Tetragonal BaYBi from first principles

The starting structure is a calculated one from the Alexandria database (agm005688692).

How was it computed?
VASP relaxed the cell in r2SCAN, with PBE PAW potentials (Y_sv, Ba_sv_GW, Bi_d), a 520 eV cutoff, Gaussian smearing of 0.1 eV. That geometry also served for GAM (VASP). A copy was also relaxed with PBEsol (Quantum ESPRESSO) and the machine-learned potential PET-OMAD-S.

Computing times, on virtual CPUs of a shared Intel Xeon server
Method | k-points | One run
r2SCAN (VASP) | 8×8×8 | not given
r2SCAN (GPAW) | 8×8×8 | 12 min on 8 CPUs
PBEsol (Quantum ESPRESSO) | 8×8×8 | not given
GAM (VASP) | 8×8×8 | not given
PET-OMAD-S | n/a | under 1 s on 1 CPU
One run is the wall time to compute the 6-atom cell from scratch, at fixed geometry with those k-points, plus any analysis of its bands, orbitals and charges, which differs between methods.

GAM is a nonseparable gradient functional of the Minnesota family, made for molecules, including those with transition metals. The density of states is a broadened average over interpolated bands, and can be 20% or more from the value at the Fermi level itself.

Where are the atoms?
The crystal is tetragonal, I4/mmm (No. 139), with a = 4.987 Å, c = 18.295 Å. Its sites are Y 4c (0, 1/2, 0); Ba 4e (0, 0, 0.1743); Bi 4e (0, 0, 0.3799).

What does the calculation predict?
Property | Method and value
Formation energy (eV/atom) | r2SCAN gives −0.872, PBEsol gives −0.744, PET-OMAD-S gives −0.760
Volume per atom (Å³) | r2SCAN gives 37.92, PBEsol gives 36.13, PET-OMAD-S gives 36.26
Bulk modulus (GPa) | PET-OMAD-S gives 31
Density of states at E_F (states/eV per atom) | r2SCAN gives 1.30, PBEsol gives 1.46, GAM gives 1.47

It has no band gap in r2SCAN, and the states at the Fermi level are mainly Y d.

What is known of its stability?
At 0 K, PET-OMAD-S finds no imaginary vibration in a supercell of 24 atoms.